Relaxed structures: Tl2CN2

One point defect at a time was put into Tl2CN2: N-on-C antisite (site 2 of 2); Tl vacancy (site 2 of 3). The perfect cell has 30 atoms. Its lattice was held, and the atoms relaxed.

Tl2CN2 (P-1), relaxed in r2SCAN:
{"group": "P-1", "cell": {"a": 5.322, "b": 6.857, "c": 9.837, "alpha": 99.22, "beta": 98.57, "gamma": 112.25}, "sites": [["C", "1a", 0, 0, 0], ["C", "2i", 0.2595, 0.7205, 0.6446], ["N", "2i", 0.0886, 0.7427, 0.7099], ["N", "2i", 0.2181, 0.0097, 0.0703], ["N", "2i", 0.4403, 0.6986, 0.5868], ["Tl", "2i", 0.0965, 0.9695, 0.3168], ["Tl", "2i", 0.324, 0.6929, 0.956], ["Tl", "2i", 0.3868, 0.5758, 0.3233]]}

Tl2CN2 (P-1), relaxed in PBEsol:
{"group": "P-1", "cell": {"a": 5.294, "b": 6.656, "c": 9.634, "alpha": 97.39, "beta": 97.96, "gamma": 112.9}, "sites": [["C", "1a", 0, 0, 0], ["C", "2i", 0.261, 0.7214, 0.6453], ["N", "2i", 0.0858, 0.7414, 0.7118], ["N", "2i", 0.2188, 0.0085, 0.0711], ["N", "2i", 0.4459, 0.7012, 0.5867], ["Tl", "2i", 0.0923, 0.9631, 0.3201], ["Tl", "2i", 0.3214, 0.686, 0.9591], ["Tl", "2i", 0.3912, 0.5837, 0.3212]]}

Tl2CN2 (P-1), relaxed in r2SCAN+SOC:
{"group": "P-1", "cell": {"a": 5.304, "b": 6.81, "c": 9.798, "alpha": 99.23, "beta": 98.44, "gamma": 112.34}, "sites": [["C", "1a", 0, 0, 0], ["C", "2i", 0.2594, 0.7205, 0.6447], ["N", "2i", 0.0878, 0.7429, 0.7103], ["N", "2i", 0.2184, 0.0097, 0.0707], ["N", "2i", 0.4411, 0.6981, 0.5869], ["Tl", "2i", 0.0959, 0.9683, 0.3174], ["Tl", "2i", 0.323, 0.6909, 0.9565], ["Tl", "2i", 0.3877, 0.5781, 0.323]]}

A neutral N-on-C antisite (site 2 of 2) in Tl2CN2 (P-1), 30-atom cell, relaxed in r2SCAN:
30
Lattice="2.7239 6.3477 0.0045 7.9205 -6.3446 -0.0072 -3.8598 2.3088 -9.4483" pbc="T T T"
Tl 4.197 4.234 -9.054
Tl -1.089 4.233 -9.035
N -2.821 2.287 -8.79
N 2.507 2.285 -8.795
N -0.155 3.22 -6.685
N 5.181 3.244 -6.732
Tl 4.144 -1.212 -6.522
Tl 1.541 1.31 -6.529
Tl 6.876 1.343 -6.511
Tl 1.512 5.148 -6.369
C -1.218 3.237 -6.069
C 4.124 3.238 -6.103
N 5.597 -3.079 -5.527
N 3.027 3.242 -5.545
N 3.619 -1.049 -3.89
N 1.127 5.26 -3.866
N 2.596 -1.011 -3.307
C 7.943 -1.017 -3.33
Tl -0.248 0.96 -3.112
Tl 2.536 3.241 -3.076
Tl 5.329 -2.983 -2.994
Tl 5.318 1.027 -3.025
N 1.606 -0.98 -2.671
N 6.879 -0.958 -2.715
N 4.346 0.227 -0.737
N 9.675 0.25 -0.748
Tl 7.997 -1.747 -0.354
Tl 2.757 -1.799 -0.124
C 0.043 0.112 -0.054
C 5.363 0.104 -0.049

A neutral N-on-C antisite (site 2 of 2) in Tl2CN2 (P-1), 30-atom cell, relaxed in PBEsol:
30
Lattice="2.7058 6.1296 0.1262 7.8824 -6.1329 -0.0605 -3.9014 2.0771 -9.3368" pbc="T T T"
Tl -1.131 4.01 -8.91
Tl 4.141 3.99 -8.898
N -2.83 2.097 -8.695
N 2.471 2.071 -8.667
N -0.175 3.057 -6.588
N 5.129 3.094 -6.595
Tl 4.088 -1.148 -6.398
Tl 1.484 1.157 -6.396
Tl 6.774 1.183 -6.359
Tl 1.445 4.983 -6.189
C -1.256 3.058 -5.99
C 4.052 3.075 -5.989
N 5.508 -3.058 -5.516
N 2.937 3.067 -5.453
N 3.63 -1.118 -3.764
N 1.116 5.016 -3.688
N 2.572 -1.105 -3.233
C 7.867 -1.057 -3.245
Tl -0.215 0.879 -3.084
Tl 5.294 -3.06 -2.979
Tl 5.253 0.97 -2.975
Tl 2.477 2.964 -2.986
N 6.771 -1.013 -2.675
N 1.543 -1.097 -2.649
N 4.301 0.188 -0.678
N 9.605 0.193 -0.664
Tl 7.945 -1.772 -0.316
Tl 2.719 -1.797 -0.118
C 0.052 0.109 -0.054
C 5.343 0.095 -0.012

A neutral N-on-C antisite (site 2 of 2) in Tl2CN2 (P-1), 30-atom cell, relaxed in r2SCAN+SOC:
30
Lattice="2.7145 6.2997 0.006 7.8943 -6.2971 0.0039 -3.8582 2.2941 -9.4197" pbc="T T T"
Tl -1.085 4.214 -9.007
Tl 4.189 4.209 -9.011
N -2.805 2.286 -8.773
N 2.506 2.271 -8.773
N -0.145 3.219 -6.66
N 5.175 3.239 -6.697
Tl 4.138 -1.165 -6.471
Tl 1.535 1.312 -6.487
Tl 6.854 1.34 -6.48
Tl 1.507 5.151 -6.328
C -1.212 3.226 -6.053
C 4.113 3.227 -6.076
N 5.571 -3.05 -5.51
N 3.01 3.227 -5.529
N 3.617 -1.033 -3.852
N 1.123 5.233 -3.834
N 2.576 -1.006 -3.298
C 7.899 -1.012 -3.31
Tl -0.261 0.984 -3.09
Tl 2.514 3.186 -3.065
Tl 5.289 -3.01 -2.972
Tl 5.283 1.022 -3.018
N 1.571 -0.994 -2.688
N 6.822 -0.971 -2.716
N 4.324 0.21 -0.718
N 9.63 0.221 -0.721
Tl 7.951 -1.769 -0.356
Tl 2.73 -1.816 -0.142
C 0.045 0.105 -0.053
C 5.35 0.097 -0.043

A neutral Tl vacancy (site 2 of 3) in Tl2CN2 (P-1), 30-atom cell, relaxed in r2SCAN:
29
Lattice="2.7239 6.3477 0.0045 7.9205 -6.3446 -0.0072 -3.8598 2.3088 -9.4483" pbc="T T T"
C 6.751 2.212 -9.377
Tl -1.171 3.938 -9.089
Tl 4.266 4.078 -9.033
N 2.583 2.171 -8.76
N -2.919 2.145 -8.646
N -0.117 3.248 -6.665
N 5.215 3.297 -6.667
Tl 1.593 1.347 -6.487
Tl 4.194 -1.141 -6.378
Tl 6.914 1.378 -6.396
Tl 1.551 5.198 -6.408
C 4.143 3.263 -6.064
C -1.173 3.26 -6.042
N 5.646 -3.055 -5.493
N 3.036 3.237 -5.527
N 3.775 -0.943 -3.886
N 1.101 5.396 -3.901
C 2.595 -0.875 -3.499
C 7.92 -0.955 -3.362
N 1.445 -0.82 -3.119
Tl 5.222 0.962 -3.054
Tl 5.145 -2.825 -2.986
Tl 2.702 3.539 -3
Tl -0.226 0.987 -2.93
N 6.857 -0.958 -2.743
N 9.606 -0.014 -0.662
N 4.495 0.315 -0.749
Tl 7.899 -1.901 -0.419
C 5.458 0.092 -0.036

A neutral Tl vacancy (site 2 of 3) in Tl2CN2 (P-1), 30-atom cell, relaxed in PBEsol:
29
Lattice="2.7058 6.1296 0.1262 7.8824 -6.1329 -0.0605 -3.9014 2.0771 -9.3368" pbc="T T T"
C 6.663 1.98 -9.204
Tl -1.255 3.79 -8.933
Tl 4.246 3.871 -8.875
N 2.534 2.03 -8.62
N -2.941 1.923 -8.545
N -0.149 3.033 -6.56
N 5.161 3.087 -6.552
Tl 1.536 1.15 -6.406
Tl 4.133 -1.151 -6.287
Tl 6.823 1.18 -6.253
Tl 1.491 4.964 -6.253
C -1.212 3.033 -5.938
C 4.081 3.042 -5.946
N 5.557 -3.079 -5.45
N 2.97 3.006 -5.412
N 3.745 -1.021 -3.787
N 1.061 5.114 -3.749
C 2.553 -0.964 -3.413
C 7.839 -1.041 -3.261
Tl 5.195 0.874 -3.05
Tl 5.1 -2.919 -2.974
N 1.392 -0.924 -3.048
Tl -0.229 0.9 -2.925
Tl 2.622 3.239 -2.907
N 6.769 -1.056 -2.638
N 4.503 0.52 -0.718
N 9.548 -0.011 -0.595
Tl 7.83 -1.854 -0.326
C 5.457 0.234 -0.01

A neutral Tl vacancy (site 2 of 3) in Tl2CN2 (P-1), 30-atom cell, relaxed in r2SCAN+SOC:
29
Lattice="2.7145 6.2997 0.006 7.8943 -6.2971 0.0039 -3.8582 2.2941 -9.4197" pbc="T T T"
C 6.717 2.203 -9.339
Tl -1.183 3.937 -9.062
Tl 4.243 4.071 -9.006
N 2.564 2.167 -8.726
N -2.916 2.13 -8.624
N 5.196 3.277 -6.653
N -0.118 3.224 -6.649
Tl 1.584 1.333 -6.466
Tl 6.884 1.363 -6.374
Tl 1.531 5.178 -6.387
Tl 4.169 -1.111 -6.339
C -1.175 3.237 -6.027
C 4.125 3.246 -6.048
N 5.615 -3.029 -5.472
N 3.017 3.223 -5.514
N 1.095 5.346 -3.884
N 3.76 -0.955 -3.85
C 2.581 -0.888 -3.458
C 7.887 -0.958 -3.336
N 1.433 -0.835 -3.072
Tl 5.132 -2.835 -2.974
Tl 5.201 0.956 -3.044
Tl 2.684 3.481 -2.993
Tl -0.221 0.977 -2.923
N 6.824 -0.961 -2.718
N 4.479 0.341 -0.744
N 9.568 -0.002 -0.649
Tl 7.87 -1.893 -0.395
C 5.439 0.109 -0.031
